Relaxed structures: ScAl2Si

In ScAl2Si, one Al atom in 16 was replaced by Ga, In or Sn. All runs used one cell of 32 atoms, in which the atoms and the lattice relaxed.

ScAl2Si (P4/mmm), relaxed in r2SCAN:
{"group": "P4/mmm", "cell": {"a": 3.937, "c": 4.257}, "sites": [["Al", "2e", 0, 0.5, 0.5], ["Sc", "1a", 0, 0, 0], ["Si", "1c", 0.5, 0.5, 0]]}

ScAl2Si (P4/mmm), relaxed in PBEsol:
{"group": "P4/mmm", "cell": {"a": 3.924, "c": 4.23}, "sites": [["Al", "2e", 0, 0.5, 0.5], ["Sc", "1a", 0, 0, 0], ["Si", "1c", 0.5, 0.5, 0]]}

ScAl2Si (P4/mmm), relaxed in r2SCAN+SOC:
{"group": "P4/mmm", "cell": {"a": 3.937, "c": 4.257}, "sites": [["Al", "2e", 0, 0.5, 0.5], ["Sc", "1a", 0, 0, 0], ["Si", "1c", 0.5, 0.5, 0]]}

ScAl2Si (P4/mmm), relaxed in HISS:
{"group": "P4/mmm", "cell": {"a": 3.927, "c": 4.264}, "sites": [["Al", "2e", 0, 0.5, 0.5], ["Sc", "1a", 0, 0, 0], ["Si", "1c", 0.5, 0.5, 0]]}

ScAl2Si (P4/mmm), relaxed in HSE06:
{"group": "P4/mmm", "cell": {"a": 3.94, "c": 4.276}, "sites": [["Al", "2e", 0, 0.5, 0.5], ["Sc", "1a", 0, 0, 0], ["Si", "1c", 0.5, 0.5, 0]]}

Ga substituting for Al in ScAl2Si (P4/mmm), 1 in 16, relaxed in r2SCAN:
{"group": "Fmmm", "cell": {"a": 8.529, "b": 15.707, "c": 15.776}, "sites": [["Al", "4b", 0, 0, 0.5], ["Al", "8c", 0, 0.25, 0.25], ["Al", "8h", 0, 0.2496, 0.5], ["Al", "8i", 0, 0, 0.2504], ["Al", "16m", 0, 0.1244, 0.1255], ["Al", "16m", 0, 0.126, 0.3755], ["Ga", "4a", 0, 0, 0], ["Sc", "16k", 0.25, 0.1254, 0.25], ["Sc", "16o", 0.2466, 0.1239, 0], ["Si", "16j", 0.25, 0.25, 0.1245], ["Si", "16n", 0.232, 0, 0.3739]]}

Ga substituting for Al in ScAl2Si (P4/mmm), 1 in 16, relaxed in PBEsol:
{"group": "Fmmm", "cell": {"a": 8.469, "b": 15.652, "c": 15.72}, "sites": [["Al", "4b", 0, 0, 0.5], ["Al", "8c", 0, 0.25, 0.25], ["Al", "8h", 0, 0.25, 0.5], ["Al", "8i", 0, 0, 0.2504], ["Al", "16m", 0, 0.124, 0.1253], ["Al", "16m", 0, 0.1259, 0.3754], ["Ga", "4a", 0, 0, 0], ["Sc", "16k", 0.25, 0.1253, 0.25], ["Sc", "16o", 0.2477, 0.124, 0], ["Si", "16j", 0.25, 0.25, 0.1246], ["Si", "16n", 0.238, 0, 0.374]]}

Ga substituting for Al in ScAl2Si (P4/mmm), 1 in 16, relaxed in HISS:
{"group": "Fmmm", "cell": {"a": 8.536, "b": 15.669, "c": 15.725}, "sites": [["Al", "4b", 0, 0, 0.5], ["Al", "8c", 0, 0.25, 0.25], ["Al", "8h", 0, 0.2498, 0.5], ["Al", "8i", 0, 0, 0.2504], ["Al", "16m", 0, 0.1239, 0.1254], ["Al", "16m", 0, 0.1261, 0.3754], ["Ga", "4a", 0, 0, 0], ["Sc", "16k", 0.25, 0.1254, 0.25], ["Sc", "16o", 0.2474, 0.1241, 0], ["Si", "16j", 0.25, 0.25, 0.1246], ["Si", "16n", 0.2347, 0, 0.374]]}

Ga substituting for Al in ScAl2Si (P4/mmm), 1 in 16, relaxed in HSE06:
{"group": "Fmmm", "cell": {"a": 8.562, "b": 15.724, "c": 15.779}, "sites": [["Al", "4b", 0, 0, 0.5], ["Al", "8c", 0, 0.25, 0.25], ["Al", "8h", 0, 0.2499, 0.5], ["Al", "8i", 0, 0, 0.2502], ["Al", "16m", 0, 0.124, 0.1255], ["Al", "16m", 0, 0.126, 0.3754], ["Ga", "4a", 0, 0, 0], ["Sc", "16k", 0.25, 0.1254, 0.25], ["Sc", "16o", 0.2475, 0.1241, 0], ["Si", "16j", 0.25, 0.25, 0.1246], ["Si", "16n", 0.235, 0, 0.374]]}

In substituting for Al in ScAl2Si (P4/mmm), 1 in 16, relaxed in r2SCAN:
{"group": "Fmmm", "cell": {"a": 8.599, "b": 15.775, "c": 15.831}, "sites": [["Al", "4a", 0, 0, 0], ["Al", "8c", 0, 0.25, 0.25], ["Al", "8h", 0, 0.2466, 0.5], ["Al", "8i", 0, 0, 0.2493], ["Al", "16m", 0, 0.1252, 0.1259], ["Al", "16m", 0, 0.1269, 0.3706], ["In", "4b", 0, 0, 0.5], ["Sc", "16j", 0.25, 0.25, 0.1251], ["Sc", "16n", 0.2495, 0, 0.1264], ["Si", "16k", 0.25, 0.1254, 0.25], ["Si", "16o", 0.2213, 0.1263, 0]]}

In substituting for Al in ScAl2Si (P4/mmm), 1 in 16, relaxed in PBEsol:
{"group": "Fmmm", "cell": {"a": 8.531, "b": 15.726, "c": 15.768}, "sites": [["Al", "4a", 0, 0, 0], ["Al", "8c", 0, 0.25, 0.25], ["Al", "8h", 0, 0.2467, 0.5], ["Al", "8i", 0, 0, 0.2499], ["Al", "16m", 0, 0.1254, 0.1258], ["Al", "16m", 0, 0.1267, 0.3716], ["In", "4b", 0, 0, 0.5], ["Sc", "16j", 0.25, 0.25, 0.1252], ["Sc", "16n", 0.2484, 0, 0.1263], ["Si", "16k", 0.25, 0.1253, 0.25], ["Si", "16o", 0.2279, 0.1265, 0]]}

In substituting for Al in ScAl2Si (P4/mmm), 1 in 16, relaxed in HISS:
{"group": "Fmmm", "cell": {"a": 8.605, "b": 15.731, "c": 15.783}, "sites": [["Al", "4b", 0, 0, 0.5], ["Al", "8c", 0, 0.25, 0.25], ["Al", "8h", 0, 0.2462, 0], ["Al", "8i", 0, 0, 0.2504], ["Al", "16m", 0, 0.1253, 0.3741], ["Al", "16m", 0, 0.1268, 0.1287], ["In", "4a", 0, 0, 0], ["Sc", "16j", 0.25, 0.25, 0.1252], ["Sc", "16n", 0.2487, 0, 0.3735], ["Si", "16k", 0.25, 0.1254, 0.25], ["Si", "16o", 0.2241, 0.1263, 0.5]]}

In substituting for Al in ScAl2Si (P4/mmm), 1 in 16, relaxed in HSE06:
{"group": "Fmmm", "cell": {"a": 8.63, "b": 15.782, "c": 15.836}, "sites": [["Al", "4b", 0, 0, 0.5], ["Al", "8c", 0, 0.25, 0.25], ["Al", "8h", 0, 0.2461, 0], ["Al", "8i", 0, 0, 0.2504], ["Al", "16m", 0, 0.1253, 0.3741], ["Al", "16m", 0, 0.1268, 0.1288], ["In", "4a", 0, 0, 0], ["Sc", "16j", 0.25, 0.25, 0.1252], ["Sc", "16n", 0.2487, 0, 0.3735], ["Si", "16k", 0.25, 0.1254, 0.25], ["Si", "16o", 0.2241, 0.1264, 0.5]]}

Sn substituting for Al in ScAl2Si (P4/mmm), 1 in 16, relaxed in r2SCAN:
{"group": "Fmmm", "cell": {"a": 8.665, "b": 15.776, "c": 15.784}, "sites": [["Al", "4a", 0, 0, 0], ["Al", "8c", 0, 0.25, 0.25], ["Al", "8h", 0, 0.2455, 0.5], ["Al", "8i", 0, 0, 0.2495], ["Al", "16m", 0, 0.1255, 0.1271], ["Al", "16m", 0, 0.1271, 0.3702], ["Sc", "16j", 0.25, 0.25, 0.1254], ["Sc", "16n", 0.2496, 0, 0.1253], ["Si", "16k", 0.25, 0.1249, 0.25], ["Si", "16o", 0.2101, 0.1275, 0], ["Sn", "4b", 0, 0, 0.5]]}

Sn substituting for Al in ScAl2Si (P4/mmm), 1 in 16, relaxed in PBEsol:
{"group": "Fmmm", "cell": {"a": 8.551, "b": 15.74, "c": 15.761}, "sites": [["Al", "4b", 0, 0, 0.5], ["Al", "8c", 0, 0.25, 0.25], ["Al", "8h", 0, 0.2457, 0], ["Al", "8i", 0, 0, 0.2501], ["Al", "16m", 0, 0.1256, 0.3734], ["Al", "16m", 0, 0.127, 0.1291], ["Sc", "16j", 0.25, 0.25, 0.1254], ["Sc", "16n", 0.2488, 0, 0.3746], ["Si", "16k", 0.25, 0.125, 0.25], ["Si", "16o", 0.2199, 0.1274, 0.5], ["Sn", "4a", 0, 0, 0]]}

Sn substituting for Al in ScAl2Si (P4/mmm), 1 in 16, relaxed in r2SCAN+SOC:
{"group": "Fmmm", "cell": {"a": 8.666, "b": 15.775, "c": 15.783}, "sites": [["Al", "4b", 0, 0, 0.5], ["Al", "8c", 0, 0.25, 0.25], ["Al", "8h", 0, 0.2454, 0], ["Al", "8i", 0, 0, 0.2505], ["Al", "16m", 0, 0.1255, 0.3729], ["Al", "16m", 0, 0.1271, 0.1298], ["Sc", "16j", 0.25, 0.25, 0.1255], ["Sc", "16n", 0.2496, 0, 0.3748], ["Si", "16k", 0.25, 0.1249, 0.25], ["Si", "16o", 0.21, 0.1275, 0.5], ["Sn", "4a", 0, 0, 0]]}

Sn substituting for Al in ScAl2Si (P4/mmm), 1 in 16, relaxed in HISS:
{"group": "Fmmm", "cell": {"a": 8.686, "b": 15.718, "c": 15.725}, "sites": [["Al", "4a", 0, 0, 0], ["Al", "8c", 0, 0.25, 0.25], ["Al", "8h", 0, 0.245, 0.5], ["Al", "8i", 0, 0, 0.2497], ["Al", "16m", 0, 0.1256, 0.1273], ["Al", "16m", 0, 0.127, 0.3712], ["Sc", "16j", 0.25, 0.25, 0.1257], ["Sc", "16n", 0.249, 0, 0.1253], ["Si", "16k", 0.25, 0.1249, 0.25], ["Si", "16o", 0.2107, 0.1276, 0], ["Sn", "4b", 0, 0, 0.5]]}

Sn substituting for Al in ScAl2Si (P4/mmm), 1 in 16, relaxed in HSE06:
{"group": "Fmmm", "cell": {"a": 8.71, "b": 15.769, "c": 15.777}, "sites": [["Al", "4a", 0, 0, 0], ["Al", "8c", 0, 0.25, 0.25], ["Al", "8h", 0, 0.2449, 0.5], ["Al", "8i", 0, 0, 0.2498], ["Al", "16m", 0, 0.1256, 0.1273], ["Al", "16m", 0, 0.127, 0.3711], ["Sc", "16j", 0.25, 0.25, 0.1256], ["Sc", "16n", 0.249, 0, 0.1253], ["Si", "16k", 0.25, 0.1249, 0.25], ["Si", "16o", 0.2113, 0.1276, 0], ["Sn", "4b", 0, 0, 0.5]]}
